Orthorhombic ZnSiO3 from first principles

ZnSiO3 was derived from CuSiO3 (Pmma) by replacing Cu by Zn.

Method
The geometry is from rev-vdW-DF2 (VASP, 520 eV cutoff) under symmetry constraints. Single-point runs followed with the hybrid HSE06 (Quantum ESPRESSO). Values from r2SCAN+rVV10 (VASP) follow a separate relaxation.

Computing times, on virtual CPUs of a shared Intel Xeon server
Method | k-points | One run
rev-vdW-DF2 (VASP) | 3×9×6 | not given
r2SCAN+rVV10 (VASP) | 3×9×6 | not given
r2SCAN0 (VASP) | 2×5×3 | not given
HSE06 (Quantum ESPRESSO) | 2×5×3 | 5.3 min on 16 CPUs
HSE06+BSE (VASP) | 3×9×5 | not given
One run is the wall time to compute the 10-atom cell from scratch, at fixed geometry with those k-points, plus any analysis of its bands, orbitals and charges, which differs between methods. The time of a method with +BSE in its name includes its semilocal bands and screening, but not the run whose gap it borrows.

A machine-learned potential finds that this structure, once disturbed, distorts and gains at least 20 meV per atom.

Structure
The crystal is orthorhombic (Pmma). Its primitive cell in extended XYZ format, in Å:
10
Lattice="8.694 0 0 0 2.9016 0 0 0 4.5704" pbc="T T T"
O 2.173 0 2.856
O 6.52 0 1.714
O 0.831 1.451 1.051
O 7.863 1.451 3.519
O 3.516 1.451 1.051
O 5.178 1.451 3.519
Si 2.173 1.451 1.959
Si 6.52 1.451 2.612
Zn 0 0 0
Zn 4.347 0 0

Stability
At 0 K, rev-vdW-DF2 finds it unstable, with imaginary vibration at the zone centre (down to 57i cm⁻¹), though local-orbital vdW-DF-C09 in the program SIESTA finds no imaginary vibration at the zone centre.

Properties
Band gap (eV): rev-vdW-DF2 gives 2.59, HSE06 gives 4.36, r2SCAN+rVV10 gives 3.23
Formation energy (eV/atom): rev-vdW-DF2 gives −2.300
Volume per atom (Å³): rev-vdW-DF2 gives 11.53, r2SCAN+rVV10 gives 11.11
Bulk modulus (GPa): rev-vdW-DF2 gives 60

In rev-vdW-DF2 the gap is direct; the valence edge is mainly O p and Zn d; the conduction edge is mainly O s and Zn s. Local-orbital vdW-DF-C09 in the program SIESTA disagrees on the bulk modulus, giving 91 GPa. r2SCAN0 typically makes a semiconductor's gap 0.7 eV too wide. The hybrid r2SCAN0 in the program VASP disagrees on the band gap, giving 5.57 eV. TASK in the program GPAW has no result, as it didn't converge within the allowed steps. Excitons were added by the Bethe-Salpeter equation (HSE06+BSE, in VASP), on r2SCAN bands moved rigidly to the gap of HSE06. The equation's k-mesh and limited bands can put its refractive index 5% off, or 10% near the absorption edge. HSE06's gap is often 1 to 3 eV too narrow in a wide-gap crystal, and about 1 eV in a thin film, which puts the excitons too low by as much, and an index up to 15% too high. In HSE06+BSE, the mean refractive index at 589 nm is 1.79.